Relaxed structures: InGaAsBi

Films of InGaAsBi with (11-20) faces were cut to different thicknesses. Each has the bulk's composition, and bare surfaces. Indices refer to the conventional cell of the ordered crystal (R3m). The in-plane lattice was held at the bulk's, and all atoms relaxed.

The (11-20) surface of InGaAsBi (R3m), 4.4 Å film, relaxed in PBEsol:
8
Lattice="7.585 0 0 -2.5426 7.1687 0 0 0 15.1959" pbc="T T F"
Bi -1.185 6.076 6.088
As 4.083 2.615 6.317
In 3.673 0.203 7.28
Ga 6.046 3.652 7.3
Ga 7.317 0.067 7.895
In 2.401 3.787 7.916
As 2.812 6.2 8.879
Bi 0.087 2.491 9.108

The (11-20) surface of InGaAsBi (R3m), 6.6 Å film, relaxed in PBEsol:
12
Lattice="7.585 0 0 -2.5426 7.1687 0 0 0 17.3918" pbc="T T F"
Bi -1.437 6.276 6.18
As 3.876 2.741 6.315
In 3.69 0.189 6.945
Ga 6.021 3.669 6.938
Bi 0.141 2.487 8.696
In 2.899 3.497 8.696
As 2.784 6.185 8.696
Ga -2.401 6.885 8.696
In 3.69 0.189 10.447
Ga 6.021 3.669 10.453
As 3.876 2.741 11.077
Bi -1.437 6.276 11.211

The (11-20) surface of InGaAsBi (R3m), 8.8 Å film, relaxed in PBEsol:
16
Lattice="7.585 0 0 -2.5426 7.1687 0 0 0 19.5877" pbc="T T F"
Bi -1.404 6.242 6.072
As 3.877 2.735 6.336
In 3.607 0.219 7.093
Ga 5.977 3.712 7.052
Ga 5.06 7.002 8.458
In 2.786 3.566 8.603
Bi 0.052 2.554 8.842
As 2.735 6.23 8.761
Bi -1.219 6.138 10.745
As 4.006 2.645 10.827
In 1.515 7.15 10.985
Ga 6.332 3.418 11.13
Ga 7.249 0.127 12.536
In 2.336 3.804 12.495
As 2.606 6.319 13.252
Bi -0.132 2.658 13.515

The (11-20) surface of InGaAsBi (R3m), 11.0 Å film, relaxed in PBEsol:
20
Lattice="7.585 0 0 -2.5426 7.1687 0 0 0 21.7836" pbc="T T F"
Bi -1.458 6.294 6.137
As 3.815 2.752 6.357
Ga 5.936 3.724 6.975
In 3.59 0.231 7.083
Ga 5.064 7.009 8.567
Bi 0.046 2.568 8.703
In 2.778 3.56 8.668
As 2.731 6.223 8.726
As 3.961 2.662 10.892
Ga 6.276 3.483 10.892
Bi -1.277 6.211 10.892
In 1.493 7.155 10.892
Bi 0.046 2.568 13.081
In 2.778 3.56 13.115
As 2.731 6.223 13.057
Ga 5.064 7.009 13.216
In 3.59 0.231 14.7
Ga 5.936 3.724 14.808
As 3.815 2.752 15.427
Bi -1.458 6.294 15.646
